Relaxed structures from a DFT study of interstitial Co in CdS (P63mc)

They can include metastable forms and reference structures, such as a clean host or a free molecule. Learned potentials proposed many of the starting structures, and made any amorphous part.

A periodic cell (Cd24CoS24, charge +3, atomic moments summing to 1.9 μB), relaxed in r2SCAN+rVV10:
49
Lattice="8.2872 0 -6.7361 -4.1436 7.1769 -6.7361 4.1436 7.1769 6.7361" pbc="T T T"
Co 4.169 6.456 -11.926
S 4.151 8.608 -11.289
Cd 1.925 8.343 -10.017
S 6.288 8.468 -7.614
S 4.174 4.888 -7.486
S 2.007 8.411 -7.542
Cd -1.707 6.109 -6.97
Cd 4.116 2.468 -6.755
Cd 6.271 6.096 -6.766
Cd 4.152 9.466 -6.786
Cd 2.085 6.053 -6.692
Cd 8.286 9.747 -6.726
S -2.105 5.898 -4.333
S 6.13 5.994 -4.253
S 4.135 9.512 -4.265
S 6.308 13.105 -4.3
S 4.193 2.462 -4.246
S 2.01 6.039 -4.179
S 8.237 9.464 -4.225
S 0.043 9.714 -4.117
Cd 4.093 11.848 -3.459
Cd 2.148 1.278 -3.426
Cd -1.884 8.336 -3.363
Cd 0.103 4.698 -3.311
Cd 4.079 4.822 -3.348
Cd 8.222 5.233 -3.258
Cd 2.064 8.411 -3.314
Cd 6.147 8.35 -3.32
Cd 0.051 12.073 -3.189
Cd 8.319 11.663 -3.148
S 10.267 8.435 -0.965
S 4.321 11.904 -0.956
S 2.189 1.31 -0.892
S 8.123 4.703 -0.843
S -0.017 4.781 -0.801
S 4.085 4.887 -0.836
S 6.237 8.377 -0.811
S 2.02 8.464 -0.789
S 0.011 12.3 -0.468
Cd -0.014 2.339 -0.245
Cd 10.023 6.099 -0.167
Cd 2.03 6.055 -0.009
Cd 4.152 9.55 -0.022
Cd 4.175 2.559 0.077
Cd 6.12 6.023 0.067
S 4.16 9.563 2.509
S 2.108 5.91 2.553
S 6.248 6.024 2.606
Cd 2.09 8.352 3.241

A periodic cell (Cd24CoS24, charge +3, atomic moments summing to 3.5 μB), relaxed in r2SCAN+rVV10:
49
Lattice="8.2872 0 -6.7361 -4.1436 7.1769 -6.7361 4.1436 7.1769 6.7361" pbc="T T T"
Co 4.195 6.87 -12.043
S 6.292 8.462 -7.554
S 4.201 4.836 -7.522
S 2.001 8.39 -7.514
Cd -1.695 6 -6.901
Cd 6.278 6.07 -6.755
Cd 4.149 2.428 -6.738
Cd 2.131 6.012 -6.702
Cd 4.138 9.459 -6.714
S 8.292 1.988 -4.388
S -2.14 6.03 -4.286
S 6.363 13.209 -4.308
S 4.125 2.427 -4.214
S 6.251 5.867 -4.24
S 2.04 6.022 -4.189
S 4.227 9.473 -4.2
S 8.276 9.51 -4.212
S 0.084 9.705 -4.097
Cd 8.293 4.616 -3.471
Cd 4.227 11.857 -3.459
Cd 0.03 4.726 -3.418
Cd 4.112 4.811 -3.373
Cd 2.1 1.205 -3.337
Cd 6.086 1.21 -3.263
Cd 6.261 8.227 -3.341
Cd -1.903 8.418 -3.312
Cd 2.108 8.396 -3.31
Cd 8.318 11.784 -3.242
Cd 0.078 12.097 -3.204
S 8.146 4.631 -0.932
S 0.01 4.843 -0.895
S 10.327 8.38 -0.88
S 4.349 11.853 -0.923
S 2.133 1.24 -0.788
S 4.099 4.85 -0.846
S 6.274 8.323 -0.824
S 2.039 8.466 -0.784
S 0.03 12.293 -0.588
Cd -0.02 2.456 -0.205
Cd 10.033 5.987 -0.165
Cd 6.178 5.953 0.041
Cd 2.058 6.063 0.005
Cd 4.204 9.485 0.015
Cd 0.023 9.788 0.013
Cd 4.152 2.532 0.113
S 4.134 9.516 2.547
S 2.081 5.869 2.551
S 6.322 5.981 2.579
Cd 2.044 8.278 3.304

A periodic cell (Cd24CoS24, charge +1, atomic moments summing to 1.9 μB), relaxed in r2SCAN+rVV10:
49
Lattice="8.2872 0 -6.7361 -4.1436 7.1769 -6.7361 4.1436 7.1769 6.7361" pbc="T T T"
Co 4.193 7.201 -11.184
S 4.136 4.759 -7.501
S 6.243 8.344 -7.499
S 2.078 8.367 -7.502
Cd 6.223 5.941 -6.706
Cd 2.063 5.967 -6.706
Cd 4.166 9.55 -6.712
S 8.313 2.305 -4.259
S -2.122 6.015 -4.274
S 6.331 13.201 -4.272
S 4.145 2.414 -4.233
S 6.237 5.933 -4.184
S 2.047 5.999 -4.183
S 8.311 9.534 -4.229
S 0.059 9.577 -4.235
S 4.213 9.59 -4.188
Cd 0.005 4.767 -3.369
Cd 4.123 4.798 -3.38
Cd 8.322 4.774 -3.369
Cd 6.256 8.33 -3.382
Cd 2.135 8.4 -3.383
Cd 4.188 11.977 -3.38
Cd 6.109 1.259 -3.244
Cd -1.904 8.437 -3.238
Cd 8.313 11.816 -3.244
S 2.082 1.189 -0.918
S 8.301 4.737 -0.853
S -0.023 4.757 -0.853
S 4.147 4.766 -0.852
S 10.351 8.342 -0.913
S 2.08 8.351 -0.855
S 6.223 8.352 -0.854
S 0.018 11.934 -0.915
S 4.17 11.961 -0.862
Cd -0.006 2.344 -0.105
Cd 2.065 5.954 -0.058
Cd 6.225 5.955 -0.059
Cd 10.38 5.951 -0.111
Cd 4.151 9.554 -0.062
Cd 2.076 13.151 -0.118
Cd 4.11 2.386 -0.025
Cd 8.301 9.509 -0.023
Cd 0.044 9.578 -0.019
S 2.092 5.923 2.48
S 6.294 5.996 2.479
S 4.128 9.588 2.477
Cd 4.216 4.804 3.283
Cd 2.099 8.317 3.286
Cd 6.204 8.393 3.28

A periodic cell (Cd24CoS24, charge -1), relaxed in r2SCAN+rVV10:
49
Lattice="8.2872 0 -6.7361 -4.1436 7.1769 -6.7361 4.1436 7.1769 6.7361" pbc="T T T"
Cd 4.199 4.906 -10.128
Cd 2.175 8.376 -10.057
S 4.066 4.788 -7.583
S 6.168 8.343 -7.474
S 1.946 8.399 -7.52
Cd 8.119 2.397 -6.921
Cd 6.143 5.923 -6.691
Cd 2.015 6.012 -6.721
Cd 4.045 9.547 -6.722
Cd 8.276 9.513 -6.691
Cd -0.208 9.432 -6.476
Co -2.598 8.129 -5.607
S 8.424 2.198 -4.311
S -2.171 6.252 -4.332
S 4.263 2.417 -4.238
S 6.246 5.939 -4.161
S 2.078 5.96 -4.175
S 4.259 9.571 -4.191
S 8.331 9.651 -4.17
S 6.187 13.166 -4.178
S 0.336 9.723 -4.024
Cd 2.134 1.303 -3.519
Cd -0.159 4.931 -3.487
Cd 8.305 4.59 -3.437
Cd 6.319 8.347 -3.367
Cd 4.152 4.766 -3.312
Cd 2.278 8.313 -3.284
Cd 4.141 11.955 -3.344
Cd -1.747 8.593 -3.18
S 2.005 1.163 -0.971
S 8.253 4.734 -0.877
S -0.096 4.796 -0.916
S 10.208 8.316 -0.904
S 4.102 4.643 -0.782
S 2.052 8.284 -0.76
S 6.16 8.308 -0.827
S -0.138 11.873 -0.842
S 4.113 11.907 -0.808
Cd 1.97 13.051 -0.172
Cd 2.03 5.851 -0.021
Cd 6.165 5.89 -0.026
Cd 10.287 5.968 0.032
Cd 4.112 9.517 0.032
Cd 8.204 9.572 -0.028
S 2.039 5.946 2.518
S 6.274 6.053 2.513
S 4.13 9.639 2.56
Cd 2.079 8.348 3.304
Cd 4.184 4.949 3.38

A periodic cell (Cd24CoS24, atomic moments summing to 1.1 μB), relaxed in r2SCAN+rVV10:
49
Lattice="8.2872 0 -6.7361 -4.1436 7.1769 -6.7361 4.1436 7.1769 6.7361" pbc="T T T"
Cd 4.149 4.877 -10.118
Cd 2.134 8.363 -10.087
S 4.077 4.787 -7.582
S 1.978 8.388 -7.556
S 6.165 8.343 -7.427
Cd 8.07 2.4 -6.905
Cd 6.149 5.917 -6.691
Cd 2.027 6.008 -6.732
Cd 8.279 9.522 -6.686
Cd 4.044 9.551 -6.705
Cd -0.139 9.468 -6.561
Co -2.572 8.133 -5.57
S 8.38 2.264 -4.286
S -2.143 6.174 -4.258
S 4.236 2.42 -4.246
S 6.259 5.931 -4.163
S 2.102 5.98 -4.191
S 4.249 9.564 -4.181
S 8.321 9.639 -4.169
S 6.177 13.161 -4.198
S 0.27 9.679 -4.075
Cd 2.12 1.289 -3.537
Cd -0.074 4.919 -3.459
Cd 8.336 4.663 -3.412
Cd 6.309 8.339 -3.366
Cd 4.161 4.769 -3.326
Cd 2.248 8.335 -3.287
Cd 4.136 11.947 -3.35
Cd -1.787 8.575 -3.12
S 2.005 1.167 -0.951
S 8.247 4.73 -0.872
S -0.082 4.793 -0.906
S 10.204 8.303 -0.913
S -0.127 11.878 -0.856
S 4.11 4.675 -0.801
S 2.05 8.304 -0.767
S 6.158 8.318 -0.829
S 4.117 11.921 -0.813
Cd 1.971 13.004 -0.117
Cd 2.039 5.878 -0.031
Cd 6.172 5.91 -0.029
Cd 10.289 5.955 0.014
Cd 4.113 9.527 0.022
Cd 8.204 9.571 -0.039
S 2.065 5.958 2.504
S 6.266 6.044 2.514
S 4.127 9.647 2.558
Cd 2.075 8.354 3.296
Cd 4.187 4.909 3.362

A periodic cell (Cd24CoS24, charge +2, atomic moments summing to 2.7 μB), relaxed in r2SCAN+rVV10:
49
Lattice="8.2872 0 -6.7361 -4.1436 7.1769 -6.7361 4.1436 7.1769 6.7361" pbc="T T T"
Co 4.159 7.265 -11.182
S 4.145 4.752 -7.507
S 6.244 8.34 -7.513
S 2.077 8.359 -7.511
Cd 6.222 5.943 -6.72
Cd 2.079 5.962 -6.722
Cd 4.166 9.541 -6.741
S -2.208 6.05 -4.269
S 0.103 9.604 -4.25
S 6.405 13.226 -4.27
S 8.316 2.284 -4.241
S 4.097 2.438 -4.244
S 6.217 5.925 -4.202
S 2.032 6.021 -4.203
S 8.312 9.477 -4.242
S 4.232 9.596 -4.221
Cd 0.059 4.749 -3.351
Cd 4.101 4.817 -3.375
Cd 6.24 8.315 -3.376
Cd 2.162 8.41 -3.38
Cd 4.116 11.938 -3.368
Cd 8.313 4.871 -3.349
Cd 6.014 1.292 -3.228
Cd -1.814 8.463 -3.229
Cd 8.316 11.716 -3.231
S 2.081 1.172 -0.883
S 8.288 4.733 -0.851
S 4.147 4.765 -0.858
S 2.09 8.349 -0.862
S 6.222 8.344 -0.858
S 10.353 8.329 -0.876
S 0.032 11.925 -0.896
S 4.197 11.941 -0.866
S -0.015 4.772 -0.847
Cd -0.004 2.363 -0.147
Cd 10.375 5.92 -0.144
Cd 2.081 5.963 -0.054
Cd 6.215 5.956 -0.058
Cd 4.157 9.535 -0.051
Cd 2.109 13.119 -0.137
Cd 4.116 2.392 -0.036
Cd 8.287 9.504 -0.031
Cd 0.052 9.557 -0.028
S 2.107 5.914 2.484
S 6.298 6.022 2.479
S 4.104 9.596 2.487
Cd 4.231 4.818 3.303
Cd 2.104 8.3 3.32
Cd 6.178 8.405 3.313

A periodic cell (Cd24CoS24, charge +2, atomic moments summing to 2.7 μB), relaxed in r2SCAN+rVV10:
49
Lattice="8.2872 0 -6.7361 -4.1436 7.1769 -6.7361 4.1436 7.1769 6.7361" pbc="T T T"
Cd 4.165 4.841 -10.094
Cd 1.999 8.315 -9.947
S 4.149 4.793 -7.572
S 6.242 8.299 -7.407
S 2.011 8.374 -7.443
Cd 6.239 5.88 -6.707
Cd 2.094 5.969 -6.692
Cd 4.141 9.555 -6.695
Cd 8.286 9.572 -6.663
Cd 6.29 13.204 -6.714
Cd 8.411 2.434 -6.024
S 4.244 2.411 -4.276
S -2.096 6.053 -4.269
S 2.148 6 -4.158
S 6.272 5.959 -4.186
S -0.023 9.55 -4.204
S 6.238 13.194 -4.192
S 4.158 9.569 -4.149
S 8.265 9.61 -4.132
S 8.316 2.392 -3.661
Cd 0.003 4.924 -3.575
Cd 4.208 4.772 -3.359
Cd 2.071 8.409 -3.36
Cd -0.014 11.927 -3.358
Cd 6.206 8.344 -3.348
Cd 4.204 11.955 -3.35
Cd 8.3 4.897 -3.171
Cd -1.941 8.321 -3.163
Co -0.041 2.346 -1.899
S 1.874 1.306 -0.916
S -0.017 4.526 -0.911
S 10.596 8.472 -0.879
S 4.157 4.761 -0.835
S 2.031 8.324 -0.8
S 6.273 8.343 -0.787
S -0.01 11.932 -0.834
S 4.137 11.99 -0.79
S 8.335 4.825 -0.675
Cd 4.144 9.544 -0.215
Cd 2.052 5.9 -0.09
Cd 8.371 9.579 -0.092
Cd 2.026 13.187 -0.085
Cd 4.069 2.398 0.01
Cd 6.202 5.948 0.057
S 2.058 5.891 2.465
S 4.154 9.563 2.549
S 6.223 5.925 2.592
Cd 1.965 8.259 3.188
Cd 6.374 8.328 3.154

A periodic cell (Cd24CoS24, charge +1, atomic moments summing to 1.9 μB), relaxed in r2SCAN+rVV10:
49
Lattice="8.2872 0 -6.7361 -4.1436 7.1769 -6.7361 4.1436 7.1769 6.7361" pbc="T T T"
Cd 2.139 8.392 -10.102
S 6.264 8.396 -7.714
S 4.153 4.762 -7.618
S 2.097 8.371 -7.566
Cd 6.236 5.915 -6.882
Cd 4.119 9.651 -6.877
Cd -2.004 6.003 -6.749
Cd 2.115 5.983 -6.737
Cd 4.266 2.449 -6.615
Co 6.269 8.412 -5.511
S 6.256 6.201 -4.262
S 4.36 9.525 -4.254
S 8.312 2.476 -4.207
S -2.045 5.968 -4.2
S 2.12 6.009 -4.209
S 8.184 9.493 -4.217
S 0.115 9.611 -4.222
S 6.261 13.188 -4.206
S 4.22 2.48 -4.103
Cd -2.011 8.416 -3.615
Cd 2.137 1.235 -3.354
Cd 0.057 4.833 -3.351
Cd 4.231 4.901 -3.38
Cd 8.305 4.898 -3.448
Cd 2.199 8.406 -3.435
Cd 10.338 8.381 -3.353
Cd 4.246 11.927 -3.362
Cd 8.298 11.925 -3.434
Cd 0.047 11.981 -3.332
Cd 6.234 8.392 -2.832
S 8.296 4.856 -0.894
S 2.17 8.399 -0.883
S 2.118 1.221 -0.807
S 0.075 4.805 -0.815
S 4.201 4.838 -0.847
S 10.379 8.388 -0.822
S 0.035 12.004 -0.8
S 4.196 11.957 -0.83
S 6.252 8.391 -0.433
Cd 0.143 9.618 -0.08
Cd 0.03 2.397 -0.02
Cd 4.186 2.445 -0.035
Cd 2.136 6.024 0.001
Cd 10.371 5.995 0.003
Cd 6.247 5.907 0.142
Cd 4.113 9.642 0.144
S 2.147 6.01 2.529
S 6.301 5.975 2.651
S 4.144 9.592 2.654

A periodic cell (Cd24CoS24, charge +1, atomic moments summing to 1.9 μB), relaxed in r2SCAN+rVV10:
49
Lattice="8.2872 0 -6.7361 -4.1436 7.1769 -6.7361 4.1436 7.1769 6.7361" pbc="T T T"
Cd 2.02 8.349 -10.079
S 4.123 4.762 -7.601
S 2.104 8.357 -7.56
S 6.211 8.313 -7.537
Cd 2.073 5.968 -6.757
Cd 8.254 9.564 -6.77
Cd 6.184 5.921 -6.729
Cd 0.055 9.531 -6.708
Cd 4.168 9.571 -6.74
S -2.125 6.028 -4.257
S 4.142 2.386 -4.236
S 2.164 6.024 -4.219
S 6.215 5.986 -4.206
S 0.002 9.564 -4.183
S 4.13 9.596 -4.204
S 8.211 9.596 -4.235
S 6.214 13.18 -4.245
S 8.276 2.396 -4.031
Cd 10.172 8.224 -3.562
Cd 0.029 4.998 -3.547
Cd 2.093 1.198 -3.376
Cd 4.185 4.747 -3.361
Cd 6.166 8.371 -3.371
Cd 4.162 11.981 -3.38
Cd 8.273 11.978 -3.388
Cd 8.259 4.825 -3.323
Cd -2.039 8.375 -3.312
Cd 2.086 8.407 -3.349
Co -0.705 2.758 -2.152
S -0.09 4.644 -0.913
S 10.411 8.443 -0.913
S -0.01 11.951 -0.865
S 2.142 1.148 -0.836
S 4.152 4.733 -0.837
S 8.307 4.802 -0.806
S 2.021 8.294 -0.81
S 6.231 8.331 -0.833
S 4.163 11.905 -0.832
Cd 2.031 5.858 -0.103
Cd 4.123 9.489 -0.11
Cd 2.083 13.092 -0.058
Cd 6.207 5.945 0.012
Cd 10.388 6.01 -0.039
Cd 8.289 9.563 -0.03
Cd 0.183 2.236 0.286
S 2.057 5.875 2.443
S 6.221 5.993 2.543
S 4.127 9.583 2.517
Cd 4.165 4.784 3.344

A periodic cell (Cd24CoS24, atomic moments summing to 1.2 μB), relaxed in r2SCAN+rVV10:
49
Lattice="8.2872 0 -6.7361 -4.1436 7.1769 -6.7361 4.1436 7.1769 6.7361" pbc="T T T"
Cd 4.156 4.851 -10.129
Cd 2.131 8.348 -10.131
S 4.102 4.77 -7.596
S 2.051 8.361 -7.597
S 6.207 8.331 -7.446
Cd 8.097 2.39 -6.95
Cd 2.044 5.986 -6.756
Cd 6.187 13.125 -6.751
Cd 6.178 5.905 -6.724
Cd -0.019 9.518 -6.656
Cd 4.096 9.552 -6.737
Co -2.624 8.121 -5.594
S 8.376 2.256 -4.304
S 4.216 2.394 -4.255
S -2.143 6.142 -4.285
S 6.277 5.918 -4.197
S 2.106 5.968 -4.219
S 4.248 9.553 -4.212
S 8.322 9.623 -4.203
S 6.191 13.141 -4.228
S 0.232 9.631 -4.144
Cd -0.067 4.891 -3.5
Cd 8.357 4.657 -3.444
Cd 4.175 4.76 -3.379
Cd 6.308 8.327 -3.403
Cd 4.15 11.935 -3.374
Cd 2.233 8.334 -3.336
Cd -1.818 8.534 -3.147
S 2.109 1.19 -0.94
S 8.282 4.729 -0.903
S -0.059 4.779 -0.946
S 6.18 8.324 -0.865
S 10.22 8.296 -0.942
S -0.095 11.874 -0.906
S 4.147 4.718 -0.849
S 2.069 8.3 -0.812
S 4.134 11.909 -0.838
Cd 1.993 13.017 -0.154
Cd 2.052 5.877 -0.071
Cd 6.22 5.925 -0.06
Cd 0.027 9.528 0.017
Cd 4.13 9.513 -0.008
Cd 8.225 9.555 -0.048
S 2.082 5.943 2.461
S 6.273 6.018 2.485
S 4.129 9.618 2.529
Cd 6.245 8.428 3.213
Cd 4.194 4.861 3.307
Cd 2.069 8.335 3.269

A periodic cell (Cd24CoS24, atomic moments summing to 1.2 μB), relaxed in r2SCAN+rVV10:
49
Lattice="8.2872 0 -6.7361 -4.1436 7.1769 -6.7361 4.1436 7.1769 6.7361" pbc="T T T"
Co 4.236 7.226 -11.019
Cd 4.177 4.721 -9.964
Cd 2.032 8.403 -9.968
S 4.127 4.746 -7.467
S 2.062 8.376 -7.467
S 6.267 8.352 -7.412
Cd 6.226 5.925 -6.7
Cd 2.052 5.966 -6.697
Cd 4.163 9.556 -6.703
S 8.328 2.308 -4.296
S -2.115 6.034 -4.322
S 6.338 13.208 -4.316
S 4.187 2.393 -4.217
S 6.226 5.95 -4.171
S 2.038 5.982 -4.168
S 0.021 9.548 -4.215
S 4.193 9.603 -4.172
S 8.318 9.587 -4.198
Cd 8.303 4.73 -3.398
Cd -0.055 4.774 -3.403
Cd 4.123 4.781 -3.382
Cd 2.117 8.395 -3.391
Cd 6.259 8.357 -3.397
Cd 4.25 12.017 -3.396
Cd -1.949 8.416 -3.166
S 2.079 1.196 -0.958
S 10.338 8.338 -0.951
S 0.017 11.918 -0.965
S -0.033 4.74 -0.878
S 8.317 4.736 -0.872
S 2.08 8.347 -0.855
S 6.224 8.348 -0.86
S 4.158 11.973 -0.873
S 4.146 4.761 -0.847
Cd -0.018 2.313 -0.097
Cd 2.046 5.941 -0.074
Cd 6.241 5.946 -0.071
Cd 10.411 5.96 -0.118
Cd 4.153 9.568 -0.08
Cd 2.04 13.167 -0.123
Cd 4.085 2.377 -0.007
Cd 8.308 9.495 -0.009
Cd 0.066 9.6 0.013
S 2.073 5.92 2.463
S 6.298 5.979 2.464
S 4.143 9.576 2.457
Cd 4.208 4.792 3.241
Cd 2.097 8.322 3.258
Cd 6.224 8.383 3.252

A periodic cell (Cd24CoS24, charge +1, atomic moments summing to 1.9 μB), relaxed in r2SCAN+rVV10:
49
Lattice="8.2872 0 -6.7361 -4.1436 7.1769 -6.7361 4.1436 7.1769 6.7361" pbc="T T T"
Cd 4.175 4.817 -10.085
Cd 2.001 8.32 -9.953
S 4.149 4.784 -7.559
S 6.239 8.307 -7.438
S 2.018 8.369 -7.444
Cd 6.255 5.885 -6.711
Cd 2.081 5.953 -6.7
Cd 4.145 9.553 -6.71
Cd 8.3 9.563 -6.694
Cd 8.309 2.381 -6.124
S 4.218 2.399 -4.25
S -2.077 6.024 -4.247
S 2.13 5.989 -4.166
S 6.257 5.963 -4.18
S -0.006 9.562 -4.186
S 4.162 9.569 -4.166
S 8.286 9.597 -4.16
S 6.247 13.183 -4.183
S 8.309 2.393 -3.744
Cd 0.008 4.882 -3.478
Cd 4.191 4.767 -3.351
Cd 2.083 8.394 -3.359
Cd 6.222 8.358 -3.359
Cd -0.002 11.949 -3.351
Cd 4.192 11.958 -3.361
Cd 8.309 4.891 -3.208
Cd -1.956 8.321 -3.208
Co -0.015 2.382 -1.946
S 1.929 1.276 -0.878
S -0.011 4.598 -0.88
S 10.526 8.438 -0.873
S 4.159 4.765 -0.824
S 2.05 8.322 -0.813
S 6.263 8.356 -0.811
S -0.004 11.939 -0.824
S 4.132 11.983 -0.813
S 8.33 4.815 -0.702
Cd 2.041 5.901 -0.066
Cd 4.146 9.551 -0.137
Cd 8.366 9.557 -0.069
Cd 2.04 13.201 -0.066
Cd 4.06 2.388 0.019
Cd 6.207 5.968 0.039
Cd 10.421 6.036 0.02
S 2.073 5.928 2.489
S 4.168 9.566 2.485
S 6.227 5.948 2.574
Cd 2.012 8.3 3.264
Cd 6.336 8.341 3.263

A periodic cell (Cd48CoS48, charge +1, atomic moments summing to 1.9 μB), relaxed in r2SCAN+rVV10:
97
Lattice="0 0 13.4722 12.4308 7.1769 0 0 14.3539 0" pbc="T T T"
Co 0.026 0.031 2.286
S 0.006 2.326 2.49
S 4.203 2.427 2.505
S 2.087 5.943 2.526
S 6.265 6.01 2.525
S 0.009 9.519 2.508
S 4.113 9.595 2.526
S 8.246 9.603 2.507
S 10.364 13.12 2.527
S 2.011 13.2 2.483
S 6.189 13.189 2.526
S 8.337 16.773 2.525
S 10.448 20.383 2.481
Cd 0.01 4.794 3.377
Cd 4.196 4.815 3.364
Cd 8.311 4.797 3.368
Cd 2.081 8.332 3.365
Cd 6.182 8.401 3.364
Cd 4.148 11.97 3.372
Cd 8.255 11.991 3.365
Cd 10.368 15.509 3.365
Cd 6.268 15.58 3.364
Cd 10.224 8.459 3.491
Cd 0.011 11.806 3.49
Cd 2.229 15.638 3.495
S 0.004 4.779 5.895
S 4.159 4.794 5.893
S 8.301 4.793 5.888
S 2.075 8.364 5.893
S 6.21 8.383 5.892
S 4.14 11.969 5.891
S 8.281 11.97 5.894
S 10.364 15.541 5.893
S 6.23 15.56 5.892
S 2.092 1.209 5.977
S 10.348 8.384 5.974
S 0.006 11.948 5.974
Cd 2.084 5.975 6.731
Cd 6.226 5.994 6.727
Cd 4.136 9.571 6.729
Cd 6.215 13.171 6.729
Cd 10.356 13.152 6.732
Cd 8.304 16.749 6.727
Cd 0.004 2.413 6.765
Cd 4.194 2.422 6.759
Cd 10.348 5.974 6.765
Cd 0.004 9.522 6.757
Cd 8.248 9.597 6.758
Cd 2.093 13.152 6.766
S 0.002 2.399 9.289
S 4.168 2.405 9.28
S 2.077 5.974 9.262
S 6.224 5.986 9.259
S 0.005 9.547 9.28
S 4.141 9.571 9.26
S 8.271 9.581 9.28
S 2.083 13.155 9.29
S 6.216 13.163 9.259
S 10.361 13.152 9.263
S 8.298 16.747 9.259
S 10.356 20.33 9.289
Cd 2.091 1.207 10.062
Cd 0.004 4.799 10.101
Cd 4.154 4.799 10.096
Cd 2.083 8.362 10.097
Cd 6.205 8.372 10.095
Cd 10.346 8.381 10.064
Cd 0.004 11.944 10.063
Cd 4.162 11.954 10.098
Cd 8.286 11.975 10.097
Cd 6.234 15.549 10.096
Cd 10.356 15.54 10.097
Cd 8.277 19.13 10.097
S 2.086 1.206 12.607
S 0 4.792 12.64
S 4.152 4.791 12.632
S 2.072 8.361 12.632
S 6.205 8.376 12.631
S 10.34 8.376 12.608
S 0.002 11.944 12.608
S 4.157 11.953 12.638
S 8.281 11.967 12.633
S 10.359 15.539 12.633
S 6.224 15.552 12.632
S 8.274 19.128 12.637
Cd 4.154 2.398 13.434
Cd 0.001 9.556 13.437
Cd 8.275 9.574 13.436
Cd 12.425 9.567 13.37
Cd 2.08 13.156 13.364
Cd 10.353 20.325 13.365
Cd 2.08 5.975 13.458
Cd 6.213 5.99 13.458
Cd 4.135 9.561 13.458
Cd 6.22 13.166 13.459
Cd 10.352 13.154 13.459
Cd 8.294 16.735 13.458

A periodic cell (Cd48CoS48, charge +2, atomic moments summing to 2.7 μB), relaxed in r2SCAN+rVV10:
97
Lattice="0 0 13.4722 12.4308 7.1769 0 0 14.3539 0" pbc="T T T"
Cd 6.24 5.989 0.011
Cd 0.005 9.546 0.015
Cd 6.198 13.164 0.013
Cd 0.088 2.387 0.731
S 4.106 2.373 2.479
S 2.049 5.95 2.477
S 6.221 5.976 2.528
S 10.376 6.014 2.482
S 0.009 9.569 2.531
S 4.15 9.566 2.48
S 8.33 9.554 2.479
S 10.4 13.129 2.481
S 2.071 13.202 2.481
S 6.225 13.155 2.532
S 8.294 16.746 2.48
S 0.01 2.39 3.099
Cd 4.141 4.772 3.312
Cd 2.095 8.357 3.306
Cd 6.225 8.386 3.308
Cd 0.012 11.972 3.317
Cd 4.132 11.954 3.304
Cd 8.309 11.953 3.316
Cd 10.352 15.538 3.307
Cd 6.216 15.568 3.305
Cd 8.312 19.13 3.309
Cd 0.009 4.934 3.538
Cd 10.237 8.295 3.523
Cd 2.211 15.47 3.555
S 2.084 8.37 5.847
S 6.217 8.377 5.849
S 4.142 11.955 5.846
S 10.358 15.548 5.848
S 6.221 15.555 5.847
S 8.295 19.131 5.849
S 4.15 4.783 5.854
S 0.005 11.958 5.857
S 8.292 11.957 5.858
S 0.005 4.841 6.063
S 10.314 8.34 6.051
S 2.122 15.522 6.075
Cd 12.428 9.569 6.547
Cd 2.15 6.023 6.743
Cd 6.231 5.986 6.661
Cd 0.006 9.553 6.661
Cd 4.149 9.569 6.679
Cd 8.222 9.603 6.745
Cd 6.208 13.161 6.657
Cd 10.29 13.202 6.747
Cd 8.292 16.743 6.681
Cd 4.226 16.787 6.749
Cd 10.361 20.248 6.742
Cd 2.078 13.07 6.75
S 6.237 5.988 9.209
S 0.007 9.554 9.209
S 4.151 9.57 9.229
S 6.211 13.162 9.206
S 8.295 16.744 9.229
S 2.146 6.013 9.286
S 8.239 9.602 9.287
S 12.429 9.567 9.309
S 2.077 13.094 9.29
S 10.311 13.187 9.288
S 4.206 16.78 9.289
S 10.37 20.264 9.285
Cd 0.015 4.942 9.902
Cd 10.219 8.283 9.929
Cd 2.2 15.481 9.905
Cd 4.209 4.813 10.122
Cd 6.176 8.347 10.094
Cd 2.078 8.428 10.094
Cd 0.009 11.899 10.12
Cd 4.197 11.938 10.096
Cd 8.243 11.991 10.118
Cd 6.266 15.52 10.093
Cd 10.368 15.601 10.097
Cd 8.248 19.11 10.094
Co 12.38 9.595 11.585
S 1.867 1.318 12.575
S 0.004 4.54 12.589
S 4.164 4.787 12.639
S 8.32 4.818 12.624
S 2.061 8.336 12.623
S 6.258 8.375 12.624
S 10.58 8.496 12.599
S 0.007 11.943 12.638
S 4.121 11.988 12.626
S 8.274 11.969 12.636
S 10.38 15.513 12.626
S 6.187 15.552 12.624
Cd 4.109 2.392 13.411
Cd 2.073 5.941 13.413
Cd 10.4 6.01 13.419
Cd 4.149 9.565 13.423
Cd 8.338 9.576 13.413
Cd 10.374 13.113 13.415
Cd 2.047 13.194 13.414
Cd 8.295 16.749 13.422

A periodic cell (Cd24CoS24, charge +2, atomic moments summing to 2.7 μB), relaxed in r2SCAN+rVV10:
49
Lattice="8.2872 0 -6.7361 -4.1436 7.1769 -6.7361 4.1436 7.1769 6.7361" pbc="T T T"
Cd 4.173 4.814 -10.093
Cd 6.182 8.358 -10.098
S 4.108 4.777 -7.578
S 6.104 8.305 -7.56
S 2.033 8.415 -7.546
Cd 8.039 9.669 -6.953
Cd 6.2 5.904 -6.741
Cd -2.114 6.031 -6.743
Cd 2.092 6.04 -6.728
Cd 4.086 9.596 -6.71
Cd 4.1 2.454 -6.65
Cd 6.174 13.124 -6.616
S 8.46 9.555 -4.277
S 8.267 2.389 -4.152
S 6.24 5.929 -4.219
S -2.073 5.986 -4.225
S 2.091 5.993 -4.178
S -0.021 9.555 -4.168
S 4.229 9.603 -4.158
S 4.071 2.409 -4.145
S 6.233 13.159 -4.117
Cd 6.277 8.301 -3.466
Cd 2.112 8.415 -3.529
Cd -0.003 4.819 -3.423
Cd 4.134 12.012 -3.358
Cd 6.172 1.22 -3.347
Cd 4.157 4.799 -3.335
Cd 8.293 4.756 -3.329
Cd 10.358 8.088 -2.921
S 2.029 1.227 -0.859
S -0.014 4.785 -0.896
S 6.33 8.32 -0.927
S -0.043 12.045 -0.869
S 4.124 4.794 -0.81
S 8.292 4.797 -0.81
S 2.068 8.449 -0.773
S 4.13 12.054 -0.821
S 10.362 8.401 -0.546
Cd 4.397 9.668 -0.261
Cd 2.039 5.955 -0.061
Cd 4.096 2.398 0.011
Cd 6.203 5.951 -0.006
Cd 0.06 2.465 0.079
Co 2.097 9.175 1.347
S 4.01 9.541 2.447
S 2.05 5.988 2.496
S 6.194 5.974 2.518
Cd 4.135 4.779 3.325
Cd 6.189 8.325 3.365
